Relaxed structures: WS2

Shear strain was applied to WS2 between [11-20] and [0001]. The strain is the decrease of the right angle between them, in hundredths of a radian. Only the atoms relaxed in the strained cells.

WS2 (P63/mmc), relaxed in rev-vdW-DF2 (CP2K):
{"group": "P6_3/mmc", "cell": {"a": 3.174, "c": 12.44}, "sites": [["S", "4f", "1/3", "2/3", 0.6231], ["W", "2c", "1/3", "2/3", 0.25]]}

WS2 (P63/mmc), +1.12% shear strain between [11-20] and [0001], relaxed in HSE06+D3 (VASP):
{"group": "C2/c", "cell": {"a": 3.144, "b": 5.445, "c": 12.588, "beta": 90.64}, "sites": [["S", "8f", 0.0054, 0.3337, 0.3736], ["W", "4e", 0, 0.333, 0.75]]}

WS2 (P63/mmc), +1.12% shear strain between [11-20] and [0001], relaxed in rVV10 (our DFT code):
{"group": "C2/c", "cell": {"a": 3.214, "b": 5.566, "c": 12.482, "beta": 90.64}, "sites": [["S", "8f", 0.0053, 0.3337, 0.377], ["W", "4e", 0, 0.333, 0.75]]}

WS2 (P63/mmc), +1.12% shear strain between [11-20] and [0001], relaxed in r2SCAN+D3(BJ) (our DFT code):
{"group": "C2/c", "cell": {"a": 3.167, "b": 5.486, "c": 12.412, "beta": 90.64}, "sites": [["S", "8f", 0.0053, 0.3337, 0.3758], ["W", "4e", 0, 0.333, 0.75]]}

WS2 (P63/mmc), +1.12% shear strain between [11-20] and [0001], relaxed in BEEF-vdW (VASP):
{"group": "C2/c", "cell": {"a": 3.191, "b": 5.526, "c": 13.311, "beta": 90.64}, "sites": [["S", "8f", 0.0054, 0.3336, 0.3683], ["W", "4e", 0, 0.333, 0.75]]}

WS2 (P63/mmc), +1.12% shear strain between [11-20] and [0001], relaxed in rev-vdW-DF2 (CP2K):
{"group": "C2/c", "cell": {"a": 3.175, "b": 5.498, "c": 12.44, "beta": 90.64}, "sites": [["S", "8f", 0.0053, 0.3338, 0.3769], ["W", "4e", 0, 0.3329, 0.75]]}

WS2 (P63/mmc), +2.25% shear strain between [11-20] and [0001], relaxed in HSE06+D3 (VASP):
{"group": "C2/c", "cell": {"a": 3.144, "b": 5.445, "c": 12.589, "beta": 91.29}, "sites": [["S", "8f", 0.0108, 0.3348, 0.3736], ["W", "4e", 0, 0.3318, 0.75]]}

WS2 (P63/mmc), +2.25% shear strain between [11-20] and [0001], relaxed in rVV10 (our DFT code):
{"group": "C2/c", "cell": {"a": 3.214, "b": 5.566, "c": 12.482, "beta": 91.29}, "sites": [["S", "8f", 0.0107, 0.3348, 0.377], ["W", "4e", 0, 0.3319, 0.75]]}

WS2 (P63/mmc), +2.25% shear strain between [11-20] and [0001], relaxed in r2SCAN+D3(BJ) (our DFT code):
{"group": "C2/c", "cell": {"a": 3.167, "b": 5.486, "c": 12.413, "beta": 91.29}, "sites": [["S", "8f", 0.0106, 0.3347, 0.3758], ["W", "4e", 0, 0.3319, 0.75]]}

WS2 (P63/mmc), +2.25% shear strain between [11-20] and [0001], relaxed in BEEF-vdW (VASP):
{"group": "C2/c", "cell": {"a": 3.191, "b": 5.526, "c": 13.312, "beta": 91.29}, "sites": [["S", "8f", 0.011, 0.3347, 0.3683], ["W", "4e", 0, 0.3319, 0.75]]}

WS2 (P63/mmc), +2.25% shear strain between [11-20] and [0001], relaxed in rev-vdW-DF2 (CP2K):
{"group": "C2/c", "cell": {"a": 3.175, "b": 5.498, "c": 12.441, "beta": 91.29}, "sites": [["S", "8f", 0.0107, 0.3351, 0.3769], ["W", "4e", 0, 0.3316, 0.75]]}

WS2 (P63/mmc), +3.38% shear strain between [11-20] and [0001], relaxed in HSE06+D3 (VASP):
{"group": "C2/c", "cell": {"a": 3.144, "b": 5.445, "c": 12.59, "beta": 91.94}, "sites": [["S", "8f", 0.0163, 0.3365, 0.3737], ["W", "4e", 0, 0.3302, 0.75]]}

WS2 (P63/mmc), +3.38% shear strain between [11-20] and [0001], relaxed in rVV10 (our DFT code):
{"group": "C2/c", "cell": {"a": 3.214, "b": 5.566, "c": 12.483, "beta": 91.94}, "sites": [["S", "8f", 0.016, 0.3366, 0.377], ["W", "4e", 0, 0.3301, 0.75]]}

WS2 (P63/mmc), +3.38% shear strain between [11-20] and [0001], relaxed in r2SCAN+D3(BJ) (our DFT code):
{"group": "C2/c", "cell": {"a": 3.168, "b": 5.486, "c": 12.414, "beta": 91.94}, "sites": [["S", "8f", 0.016, 0.3365, 0.3758], ["W", "4e", 0, 0.3302, 0.75]]}

WS2 (P63/mmc), +3.38% shear strain between [11-20] and [0001], relaxed in BEEF-vdW (VASP):
{"group": "C2/c", "cell": {"a": 3.191, "b": 5.526, "c": 13.313, "beta": 91.94}, "sites": [["S", "8f", 0.0165, 0.3363, 0.3683], ["W", "4e", 0, 0.3304, 0.75]]}

WS2 (P63/mmc), +3.38% shear strain between [11-20] and [0001], relaxed in LDA (GPAW):
{"group": "C2/c", "cell": {"a": 3.124, "b": 5.411, "c": 12.132, "beta": 91.94}, "sites": [["S", "8f", 0.0161, 0.3362, 0.3786], ["W", "4e", 0, 0.3305, 0.75]]}

WS2 (P63/mmc), +3.38% shear strain between [11-20] and [0001], relaxed in rev-vdW-DF2 (CP2K):
{"group": "C2/c", "cell": {"a": 3.175, "b": 5.498, "c": 12.442, "beta": 91.94}, "sites": [["S", "8f", 0.0161, 0.337, 0.3769], ["W", "4e", 0, 0.3297, 0.75]]}
